W5Nb3 (Pm)

This crystal was built from W5Mo3 (Pm; itself made from W by substitution) by replacing Mo by Nb.

Our DFT code relaxed the cell in r2SCAN, with our DFT code's soft PAW datasets, plane waves to 500 eV, Gaussian smearing of 0.1 eV. A copy was also relaxed with PBEsol (our DFT code).

Computing times, on virtual CPUs of a shared AMD EPYC server
Method | k-points | One run
r2SCAN (our DFT code) | 7×7×7 | 2.3 min on 1 CPU
PBEsol (our DFT code) | 7×7×7 | 87 s on 1 CPU
TPSS (VASP) | 7×7×7 | not given
HSEsol (our DFT code) | 6×6×6 | 1.9 min on 4 CPUs
HSE06 (our DFT code) | 6×6×6 | 93 s on 4 CPUs
PBEsol+DMFT (w2dynamics) | 8×8×8 | not given
One run is the wall time to compute the 8-atom cell from scratch, at fixed geometry with those k-points, plus any analysis of its bands, orbitals and charges, which differs between methods. DMFT's k-points and times are for primitive cells, which can have fewer atoms, and one run covers its bands and all the iterations of its loop.

The resistivity is only the part that phonons cause in a perfect, ordered crystal, by the Boltzmann equation with harmonic phonons and no thermal expansion. In tests, half of 74 compounds measured 1.1 to 2 times r2SCAN's value, or 1.2 to 2.1 times PBEsol's, in part from their defects. A quarter measured more, carbides often several times as much, and a few about a third less than was computed. Spin-orbit coupling is left out, and can matter with W: in tests with Ta, W, Re, Ir and Pt, leaving it out put the resistivity 4 to 36% low. The mean over directions is the inverse of the mean conductivity, and is near a polycrystal's value.

The crystal is monoclinic (Pm). Its primitive cell in POSCAR format:
W5Nb3
1.0
5.1358 0 0.0016
0 5.1424 0
0.0016 0 5.1205
Nb W
3 5
Direct
0.7505 0.5 0.0015
0.5026 0 0.2502
0.4954 0.5 0.5051
0.2455 0.5 0.0032
0.9979 0.7514 0.4967
0.9979 0.2486 0.4967
0.5044 0 0.7525
0.0058 0 0.9941

Property | Method and value
Formation energy (eV/atom) | r2SCAN gives 0.128, PBEsol gives 0.117
Volume per atom (Å³) | r2SCAN gives 16.90, PBEsol gives 16.61
Resistivity from phonons at 300 K (mean over directions), in μΩ cm | r2SCAN gives 49.0, PBEsol gives 47.6
Bulk modulus (GPa) | PBEsol gives 259

It has no band gap in r2SCAN, and the states at the Fermi level are mainly W d and Nb d. It has none in HSEsol or HSE06 either. Dynamical mean-field theory (PBEsol+DMFT in w2dynamics; U = 3 eV and J = 0.48 eV on Nb d) describes the paramagnet at 600 K. Such results depend on U and J. The paramagnet is a Fermi liquid. It has a mass enhancement of 1.0 and no large unscreened d moment.

At 0 K, r2SCAN finds no imaginary vibration in a supercell of 64 atoms. In r2SCAN it is unstable against its elements.